Relaxed structures: NbGa3

In NbGa3, every Ga atom was replaced by Al or Ni. Each began in the structure of NbGa3, and the atoms and the lattice relaxed within its symmetry.

NbNi3 (I4/mmm), held on the lattice of NbGa3, spin-polarized, relaxed in PBEsol (VASP):
{"group": "I4/mmm", "cell": {"a": 3.772, "c": 8.672}, "sites": [["Nb", "2a", 0, 0, 0], ["Ni", "2b", 0, 0, 0.5], ["Ni", "4d", 0, 0.5, 0.25]]}

NbNi3 (I4/mmm), held on the lattice of NbGa3, spin-polarized, relaxed in LDA (GPAW):
{"group": "I4/mmm", "cell": {"a": 3.743, "c": 8.618}, "sites": [["Nb", "2a", 0, 0, 0], ["Ni", "2b", 0, 0, 0.5], ["Ni", "4d", 0, 0.5, 0.25]]}
